Relaxed structures: Ti3GeN2

One point defect at a time was put into Ti3GeN2: Ti vacancy (6-fold site); Ge vacancy. The perfect cell has 48 atoms. Its lattice was held, and the atoms relaxed.

A neutral Ti vacancy (6-fold site) in Ti3GeN2 (P63/mmc), 48-atom cell, relaxed in r2SCAN:
{"group": "P-3m1", "cell": {"a": 6.0, "c": 17.862}, "sites": [["Ge", "2c", 0, 0, 0.2484], ["Ge", "6i", 0.0075, 0.5038, 0.2484], ["N", "2d", "1/3", "2/3", 0.0674], ["N", "2d", "1/3", "2/3", 0.4311], ["N", "6i", 0.167, 0.3341, 0.5688], ["N", "6i", 0.1729, 0.3458, 0.9288], ["Ti", "1b", 0, 0, 0.5], ["Ti", "2d", "1/3", "2/3", 0.6361], ["Ti", "2d", "1/3", "2/3", 0.8633], ["Ti", "3e", 0, 0.5, 0], ["Ti", "3f", 0, 0.5, 0.5], ["Ti", "6i", 0.1629, 0.3258, 0.1292], ["Ti", "6i", 0.1664, 0.3328, 0.3655]]}

A neutral Ti vacancy (6-fold site) in Ti3GeN2 (P63/mmc), 48-atom cell, relaxed in PBEsol:
{"group": "P-3m1", "cell": {"a": 5.954, "c": 17.79}, "sites": [["Ge", "2c", 0, 0, 0.2484], ["Ge", "6i", 0.0059, 0.5029, 0.2485], ["N", "2d", "1/3", "2/3", 0.0675], ["N", "2d", "1/3", "2/3", 0.4311], ["N", "6i", 0.167, 0.334, 0.5689], ["N", "6i", 0.1718, 0.3437, 0.9294], ["Ti", "1b", 0, 0, 0.5], ["Ti", "2d", "1/3", "2/3", 0.6352], ["Ti", "2d", "1/3", "2/3", 0.8642], ["Ti", "3e", 0, 0.5, 0], ["Ti", "3f", 0, 0.5, 0.5], ["Ti", "6i", 0.1634, 0.3268, 0.129], ["Ti", "6i", 0.1665, 0.333, 0.366]]}

A neutral Ge vacancy in Ti3GeN2 (P63/mmc), 48-atom cell, relaxed in r2SCAN:
{"group": "P-6m2", "cell": {"a": 6.0, "c": 17.862}, "sites": [["Ge", "1b", 0, 0, 0.5], ["Ge", "3j", 0.0077, 0.5038, 0], ["Ge", "3k", 0.0002, 0.5001, 0.5], ["N", "2h", "1/3", "2/3", 0.1779], ["N", "2i", "2/3", "1/3", 0.3178], ["N", "6n", 0.1666, 0.3331, 0.3177], ["N", "6n", 0.335, 0.1675, 0.1803], ["Ti", "2g", 0, 0, 0.2483], ["Ti", "2h", "1/3", "2/3", 0.3838], ["Ti", "2i", "2/3", "1/3", 0.1144], ["Ti", "6n", 0.1645, 0.3291, 0.1155], ["Ti", "6n", 0.3332, 0.1666, 0.3838], ["Ti", "6n", 0.5005, 0.001, 0.2485]]}

A neutral Ge vacancy in Ti3GeN2 (P63/mmc), 48-atom cell, relaxed in PBEsol:
{"group": "P-6m2", "cell": {"a": 5.954, "c": 17.79}, "sites": [["Ge", "1b", 0, 0, 0.5], ["Ge", "3j", 0.0053, 0.5027, 0], ["Ge", "3k", 0.5001, 0.0001, 0.5], ["N", "2h", "1/3", "2/3", 0.1778], ["N", "2i", "2/3", "1/3", 0.3178], ["N", "6n", 0.1666, 0.3331, 0.3177], ["N", "6n", 0.3342, 0.1671, 0.1798], ["Ti", "2g", 0, 0, 0.2482], ["Ti", "2h", "1/3", "2/3", 0.3831], ["Ti", "2i", "2/3", "1/3", 0.1155], ["Ti", "6n", 0.1656, 0.3313, 0.116], ["Ti", "6n", 0.3332, 0.1666, 0.3832], ["Ti", "6n", 0.5004, 0.0007, 0.2484]]}
